Relaxed structures: NaBa6Sc

One point defect at a time was put into NaBa6Sc: Na-on-Ba antisite (site 1 of 2); Sc-on-Ba antisite (site 2 of 2); Sc interstitial. The perfect cell has 24 atoms. Its lattice was held, and the atoms relaxed.

A neutral Na-on-Ba antisite (site 1 of 2) in NaBa6Sc (P-6m2), 24-atom cell, relaxed in PBE (VASP):
24
Lattice="8.4392 0 6.8722 -4.2196 7.3086 6.8722 -4.2196 -7.3086 6.8722" pbc="T T T"
Na 2.065 1.192 3.436
Ba 2.156 -1.158 6.802
Ba -2.167 -1.134 6.849
Ba 0.115 2.505 6.754
Ba -4.144 -4.862 6.943
Sc -4.179 2.46 6.872
Ba -0.172 -2.679 10.258
Na 4.164 -2.469 10.308
Na -4.277 -2.385 10.301
Ba -6.279 1.249 10.271
Ba 2.161 1.246 10.345
Ba 6.28 1.247 10.275
Ba -2.18 1.285 10.284
Ba -4.219 4.815 10.342
Na 0.016 4.797 10.316
Ba 4.242 4.778 10.333
Ba 1.814 -6.118 10.359
Sc -4.128 2.522 13.648
Ba 2.122 -1.289 13.704
Ba -2.055 -1.186 13.744
Sc 0.12 -4.836 13.841
Ba -0.056 2.482 13.785
Ba 2.154 5.999 13.768
Ba -6.212 -1.153 13.863

A neutral Sc-on-Ba antisite (site 2 of 2) in NaBa6Sc (P-6m2), 24-atom cell, relaxed in PBE (VASP):
24
Lattice="8.4392 0 6.8722 -4.2196 7.3086 6.8722 -4.2196 -7.3086 6.8722" pbc="T T T"
Ba 2.204 1.224 3.539
Ba -0.143 -2.545 3.632
Ba -2.203 1.12 3.613
Sc -4.106 2.246 6.85
Sc -0.108 -4.679 6.895
Ba 1.987 -1.251 6.892
Sc -1.974 -1.14 6.872
Ba 6.265 -1.122 6.883
Ba -0.09 2.346 6.852
Sc 4.209 2.43 6.872
Ba -4.021 -4.655 6.961
Ba -2.112 6.049 6.956
Ba -0.132 -2.468 10.131
Ba -2.275 1.148 10.112
Ba 2.162 1.297 10.205
Ba 2.043 -5.967 10.318
Na -4.187 -2.429 10.271
Na 4.242 -2.411 10.346
Ba -6.322 1.223 10.308
Ba 4.293 4.752 10.299
Na -0.032 4.854 10.308
Ba -2.059 -1.322 13.734
Ba 2.398 -1.155 13.656
Ba -0.038 2.455 13.661

A neutral Sc interstitial in NaBa6Sc (P-6m2), 24-atom cell, relaxed in PBE (VASP):
25
Lattice="8.4392 0 6.8722 -4.2196 7.3086 6.8722 -4.2196 -7.3086 6.8722" pbc="T T T"
Ba -0.149 -2.521 3.496
Sc -2.598 3.121 5.545
Ba -2.185 -0.641 6.573
Sc -0.072 -4.74 6.731
Ba 2.528 -0.899 6.826
Ba 0.51 2.634 7.273
Ba 5.919 0.96 9.398
Ba 0.003 -2.373 9.944
Ba -2.273 1.436 10.128
Na 4.133 -2.535 10.226
Na -4.487 -2.296 10.245
Ba 1.559 -6.196 10.267
Ba -2.653 -5.641 10.399
Na -0.116 4.875 10.426
Ba 2.287 1.473 10.807
Sc 0.006 -4.532 13.348
Ba -2.163 -1.087 13.354
Ba 2.701 5.536 13.359
Ba 4.238 -4.648 13.579
Ba 2.071 -1.299 13.586
Ba -0.299 2.508 13.881
Ba -6.053 -0.94 14.039
Sc 3.744 2.121 14.19
Ba -0.177 -2.537 16.564
Ba 1.961 1.077 17.268
